Relaxed structures: Zn2HfSnO6

Biaxial strain was applied to Zn2HfSnO6 in the (11-20) plane. Positive strain is tensile. The atoms and the rest of the lattice relaxed, so that the only stress is the imposed one.

Zn2HfSnO6 (R3), -2.4% biaxial strain in the (11-20) plane, relaxed in PBEsol (GPAW):
10
Lattice="4.0056 -2.7372 2.6977 0.4836 -5.4673 0.0051 4.0013 -2.7326 -2.6866" pbc="T T T"
Sn 3.999 -2.749 -2.681
O 4.736 -6.331 -1.822
O 4.469 -3.586 -0.869
O 2.324 -5.269 -0.774
Zn 6.637 -8.533 0.031
Hf 4.261 -5.517 -0.002
Zn 2.445 -3.116 -0.017
O 6.112 -5.275 0.8
O 3.717 -7.144 1.081
O 3.486 -4.398 1.639

Zn2HfSnO6 (R3), -1.2% biaxial strain in the (11-20) plane, relaxed in PBEsol (GPAW):
10
Lattice="4.0538 -2.7697 2.6669 0.4896 -5.5345 0.0028 4.0515 -2.7673 -2.661" pbc="T T T"
Sn 4.048 -2.773 -2.659
O 4.796 -6.419 -1.803
O 4.529 -3.639 -0.866
O 2.355 -5.337 -0.76
Zn 6.711 -8.637 0.016
Hf 4.314 -5.571 0
Zn 2.47 -3.165 -0.009
O 6.186 -5.345 0.78
O 3.767 -7.229 1.053
O 3.528 -4.443 1.627

Zn2HfSnO6 (R3), +1.2% biaxial strain in the (11-20) plane, relaxed in PBEsol (GPAW):
10
Lattice="4.1498 -2.8342 2.6046 0.5015 -5.669 -0.0035 4.1524 -2.8373 -2.6119" pbc="T T T"
O 4.92 -6.595 -1.768
O 4.656 -3.749 -0.865
O 2.418 -5.474 -0.736
Sn 8.798 -11.323 -0.013
Zn 6.85 -8.83 -0.018
Hf 4.425 -5.686 -0.001
Zn 2.519 -3.263 0.009
O 6.333 -5.493 0.742
O 3.868 -7.399 0.997
O 3.609 -4.529 1.593

Zn2HfSnO6 (R3), +2.4% biaxial strain in the (11-20) plane, relaxed in PBEsol (GPAW):
10
Lattice="4.1971 -2.8656 2.5723 0.5074 -5.7362 -0.0088 4.2035 -2.8732 -2.5906" pbc="T T T"
O 4.982 -6.684 -1.755
O 4.725 -3.806 -0.869
O 2.45 -5.543 -0.726
Sn 8.901 -11.446 -0.03
Zn 6.912 -8.912 -0.041
Hf 4.483 -5.747 -0.004
Zn 2.543 -3.314 0.018
O 6.406 -5.574 0.722
O 3.919 -7.485 0.966
O 3.649 -4.569 1.57

Zn2HfSnO6 (R3), +2.4% biaxial strain in the (11-20) plane, other dimensions held, relaxed in PBEsol (GPAW):
10
Lattice="4.2003 -2.8694 2.6359 0.5074 -5.7362 0 4.2003 -2.8694 -2.6359" pbc="T T T"
O 5.163 -6.826 -1.644
O 4.774 -3.86 -0.909
O 2.472 -5.647 -0.728
Sn 8.905 -11.471 0
Zn 6.379 -8.214 -0.012
Hf 4.452 -5.735 0
Zn 2.528 -3.259 0.012
O 6.43 -5.819 0.728
O 4.127 -7.607 0.91
O 3.739 -4.64 1.643
